Computed properties of TiMnSi2 (P21)

The starting structure is that of MnSi (P2_13), with half of the Mn replaced by Ti in one ordered arrangement.

PBEsol: plane-wave DFT (VASP), gave the structure
PET-OMat-S: machine-learned potential, relaxed for itself
r2SCAN: meta-GGA DFT (VASP), at the PBEsol geometry

Computing times, on virtual CPUs of a shared server
Method | k-points | One run
PBEsol (VASP) | 8×8×8 | 2.8 min on 8 CPUs
r2SCAN (VASP) | 8×8×8 | 5 min on 8 CPUs
PET-OMat-S | n/a | under 1 s on 1 CPU
One run is the wall time to compute the 8-atom cell from scratch, at fixed geometry with those k-points, plus any analysis of its bands, orbitals and charges, which differs between methods.

The density of states is a broadened average over interpolated bands, and can be 20% or more from the value at the Fermi level itself. The formation energy's elemental references include antiferromagnetic fcc Mn. Bulk TiMnSi2 was computed with parallel spins. At its relaxed geometry under PBEsol, one antiparallel start ends within 15 meV per magnetic atom, so the true order is left open. The k-mesh alone can make changes of about 3% in the density of states, so its trend here is hardly resolved.

Property | PBEsol | PET-OMat-S | r2SCAN
Formation energy (eV/atom) | −0.530 | −0.454 | n/a
Spin moment per atom (μB) | 0.12 | n/a | 0.27
Volume per atom (Å³) | 12.87 | 13.37 | n/a
Bulk modulus (GPa) | n/a | 138 | n/a
Density of states at E_F (states/eV per atom) | 0.64 | n/a | 0.49

It has no band gap in PBEsol, and the states at the Fermi level are mainly Mn d and Ti d.

At 0 K, PET-OMat-S finds no imaginary vibration in a supercell of 64 atoms.

The crystal is monoclinic (P21). Its primitive cell in POSCAR format:
TiMnSi2
1.0
-0.1963 0 -4.6398
0 4.7614 0
4.66 0 -0.0001
Si Ti Mn
4 2 2
Direct
0.406 0.8564 0.8298
0.594 0.3564 0.1703
0.883 0.1461 0.6608
0.117 0.6461 0.3392
0.1059 0.1325 0.1559
0.8941 0.6325 0.8441
0.6215 0.8651 0.3577
0.3785 0.3651 0.6423